Crystal record: MgZn5STe5 (Pm)

MgZn5STe5 was modelled from MgZn5SSe5 (Pm; itself made from ZnSe by substitution) by replacing Se by Te.

How was it computed?
The geometry is from HSE06 (VASP, 450 eV cutoff) under symmetry constraints. Values from r2SCAN (VASP) follow a separate relaxation.

Computing times, on virtual CPUs of a shared Intel Xeon server
Method | k-points | One run
HSE06 (VASP) | 3×4×2 | not given
r2SCAN (VASP) | 4×6×3 | not given
GLLB-SC (GPAW) | 4×6×3 | 3.8 min on 2 CPUs
TASK (GPAW) | 4×6×3 | 15 min on 8 CPUs
B1WC (VASP) | 2×3×2 | not given
One run is the wall time to compute the 12-atom cell from scratch, at fixed geometry with those k-points, plus any analysis of its bands, orbitals and charges, which differs between methods. Semilocal runs correct the energies, forces and stresses of HSE06 (VASP) for a coarse k-mesh, and a single run's time leaves them out.

Spin-orbit coupling is left out of the properties listed below, though the crystal holds Te. The formation energy's elemental references include the S8 molecule. The HSE06 k-mesh is coarse, which can put its gap about 0.05 eV off.

Where are the atoms?
Monoclinic, Pm (No. 6), with a = 7.453 Å, b = 4.290 Å, c = 10.501 Å, β = 90.3°
Mg 1b (0.864, 1/2, 0.6576)
S 1b (0.178, 1/2, 0.5822)
Zn 1a (0.001, 0, 0.0115), 1b (0.493, 1/2, 0.9929), 1a (0.315, 0, 0.6530), 1b (0.171, 1/2, 0.3558), 1a (0.664, 0, 0.3283)
Te 1b (0.835, 1/2, 0.9233), 1a (0.324, 0, 0.9067), 1a (0.006, 0, 0.2637), 1a (0.656, 0, 0.5787), 1b (0.493, 1/2, 0.2461)

What is known of its stability?
At 0 K, the machine-learned potential SevenNet-l3i5+D3(BJ) finds no imaginary vibration in a supercell of 24 atoms.

What does the calculation predict?
Property | Method and value
Band gap (eV) | HSE06 gives 1.91, r2SCAN gives 1.49
Formation energy (eV/atom) | HSE06 gives −0.713, r2SCAN gives −0.691
Volume per atom (Å³) | HSE06 gives 27.98, r2SCAN gives 27.61

In HSE06 the gap is direct; the valence edge is mainly Te p; the conduction edge is mainly Zn s and Te s. Local-orbital LDA in the program SIESTA disagrees on the band gap, giving 0.98 eV. PBEsol in the program VASP disagrees on the band gap, giving 0.98 eV.